Relaxed structures: Sr3ZrTi2O9

Biaxial strain was applied to Sr3ZrTi2O9 in the (001) plane. Positive strain is tensile. The atoms and the rest of the lattice relaxed, so that the only stress is the imposed one.

Sr3ZrTi2O9 (Cmmm), unstable to distortion according to a learned potential, relaxed in LDA (VASP):
{"group": "Cmmm", "cell": {"a": 5.564, "b": 16.703, "c": 3.966}, "sites": [["O", "2a", 0, 0, 0], ["O", "4f", 0.25, 0.25, 0.5], ["O", "4i", 0, 0.3289, 0], ["O", "8q", 0.2394, 0.413, 0.5], ["Sr", "2b", 0, 0.5, 0], ["Sr", "4i", 0, 0.1724, 0], ["Ti", "4j", 0, 0.3313, 0.5], ["Zr", "2d", 0, 0, 0.5]]}

Sr3ZrTi2O9 (Cmmm), -0.75% biaxial strain in the (001) plane, relaxed in r2SCAN (VASP):
{"group": "Cmmm", "cell": {"a": 5.594, "b": 16.789, "c": 4.033}, "sites": [["O", "2a", 0, 0, 0], ["O", "4f", 0.25, 0.25, 0.5], ["O", "4i", 0, 0.3296, 0], ["O", "8q", 0.2398, 0.4131, 0.5], ["Sr", "2b", 0, 0.5, 0], ["Sr", "4i", 0, 0.172, 0], ["Ti", "4j", 0, 0.3314, 0.5], ["Zr", "2d", 0, 0, 0.5]]}

Sr3ZrTi2O9 (Cmmm), -0.75% biaxial strain in the (001) plane, relaxed in LDA (VASP):
{"group": "Cmmm", "cell": {"a": 5.523, "b": 16.578, "c": 3.982}, "sites": [["O", "2a", 0, 0, 0], ["O", "4f", 0.25, 0.25, 0.5], ["O", "4i", 0, 0.3291, 0], ["O", "8q", 0.2395, 0.413, 0.5], ["Sr", "2b", 0, 0.5, 0], ["Sr", "4i", 0, 0.172, 0], ["Ti", "4j", 0, 0.3311, 0.5], ["Zr", "2d", 0, 0, 0.5]]}

Sr3ZrTi2O9 (Cmmm), -1.5% biaxial strain in the (001) plane, relaxed in r2SCAN (VASP):
{"group": "Cmmm", "cell": {"a": 5.552, "b": 16.662, "c": 4.051}, "sites": [["O", "2a", 0, 0, 0], ["O", "4f", 0.25, 0.25, 0.5], ["O", "4i", 0, 0.3297, 0], ["O", "8q", 0.2399, 0.413, 0.5], ["Sr", "2b", 0, 0.5, 0], ["Sr", "4i", 0, 0.1716, 0], ["Ti", "4j", 0, 0.3312, 0.5], ["Zr", "2d", 0, 0, 0.5]]}

Sr3ZrTi2O9 (Cmmm), -1.5% biaxial strain in the (001) plane, relaxed in LDA (VASP):
{"group": "Cmmm", "cell": {"a": 5.481, "b": 16.453, "c": 3.998}, "sites": [["O", "2a", 0, 0, 0], ["O", "4f", 0.25, 0.25, 0.5], ["O", "4i", 0, 0.3292, 0], ["O", "8q", 0.2395, 0.4129, 0.5], ["Sr", "2b", 0, 0.5, 0], ["Sr", "4i", 0, 0.1716, 0], ["Ti", "4j", 0, 0.3309, 0.5], ["Zr", "2d", 0, 0, 0.5]]}

Sr3ZrTi2O9 (Cmmm), -2.25% biaxial strain in the (001) plane, relaxed in r2SCAN (VASP):
{"group": "Cmmm", "cell": {"a": 5.509, "b": 16.535, "c": 4.069}, "sites": [["O", "2a", 0, 0, 0], ["O", "4f", 0.25, 0.25, 0.5], ["O", "4i", 0, 0.3298, 0], ["O", "8q", 0.2399, 0.4129, 0.5], ["Sr", "2b", 0, 0.5, 0], ["Sr", "4i", 0, 0.1713, 0], ["Ti", "4j", 0, 0.331, 0.5], ["Zr", "2d", 0, 0, 0.5]]}

Sr3ZrTi2O9 (Cmmm), -2.25% biaxial strain in the (001) plane, relaxed in LDA (VASP):
{"group": "Cmmm", "cell": {"a": 5.439, "b": 16.328, "c": 4.015}, "sites": [["O", "2a", 0, 0, 0], ["O", "4f", 0.25, 0.25, 0.5], ["O", "4i", 0, 0.3294, 0], ["O", "8q", 0.2395, 0.4128, 0.5], ["Sr", "2b", 0, 0.5, 0], ["Sr", "4i", 0, 0.1712, 0], ["Ti", "4j", 0, 0.3307, 0.5], ["Zr", "2d", 0, 0, 0.5]]}

Sr3ZrTi2O9 (Cmmm), -2.25% biaxial strain in the (001) plane, other dimensions held, relaxed in r2SCAN (VASP):
{"group": "Cmmm", "cell": {"a": 5.509, "b": 16.535, "c": 4.016}, "sites": [["O", "2a", 0, 0, 0], ["O", "4f", 0.25, 0.25, 0.5], ["O", "4i", 0, 0.3298, 0], ["O", "8q", 0.24, 0.413, 0.5], ["Sr", "2b", 0, 0.5, 0], ["Sr", "4i", 0, 0.1712, 0], ["Ti", "4j", 0, 0.331, 0.5], ["Zr", "2d", 0, 0, 0.5]]}

Sr3ZrTi2O9 (Cmmm), -2.25% biaxial strain in the (001) plane, other dimensions held, relaxed in LDA (VASP):
{"group": "Cmmm", "cell": {"a": 5.439, "b": 16.328, "c": 3.966}, "sites": [["O", "2a", 0, 0, 0], ["O", "4f", 0.25, 0.25, 0.5], ["O", "4i", 0, 0.3293, 0], ["O", "8q", 0.2396, 0.4129, 0.5], ["Sr", "2b", 0, 0.5, 0], ["Sr", "4i", 0, 0.1711, 0], ["Ti", "4j", 0, 0.3307, 0.5], ["Zr", "2d", 0, 0, 0.5]]}
